Relaxed structures: RhCuAl2

In RhCuAl2, one Al atom in 16 was replaced by Zn or Hg. All runs used one cell of 32 atoms, in which the atoms and the lattice relaxed.

Zn substituting for Al in RhCuAl2 (P4/mmm), 1 in 16, relaxed in PBEsol (VASP):
{"group": "I4mm", "cell": {"a": 8.39, "c": 11.853}, "sites": [["Al", "2a", 0, 0, 0.1233], ["Al", "2a", 0, 0, 0.375], ["Al", "2a", 0, 0, 0.8746], ["Al", "4b", 0, 0.5, 0.1256], ["Al", "4b", 0, 0.5, 0.3745], ["Al", "8c", 0.2479, 0.2479, 0.6254], ["Al", "8c", 0.2494, 0.2494, 0.3755], ["Cu", "8d", 0, 0.2516, 0.0004], ["Cu", "8d", 0, 0.2519, 0.4995], ["Rh", "8d", 0, 0.2491, 0.2487], ["Rh", "8d", 0, 0.2515, 0.7528], ["Zn", "2a", 0, 0, 0.6179]]}

Hg substituting for Al in RhCuAl2 (P4/mmm), 1 in 16, relaxed in PBEsol (VASP):
{"group": "I4mm", "cell": {"a": 8.412, "c": 11.999}, "sites": [["Al", "2a", 0, 0, 0.1205], ["Al", "2a", 0, 0, 0.627], ["Al", "2a", 0, 0, 0.8788], ["Al", "4b", 0, 0.5, 0.1301], ["Al", "4b", 0, 0.5, 0.3694], ["Al", "8c", 0.2487, 0.2487, 0.3736], ["Al", "8c", 0.2497, 0.2497, 0.6239], ["Cu", "8d", 0, 0.2588, 0.9983], ["Cu", "8d", 0, 0.2706, 0.5047], ["Hg", "2a", 0, 0, 0.3966], ["Rh", "8d", 0, 0.2474, 0.7508], ["Rh", "8d", 0, 0.2519, 0.2432]]}
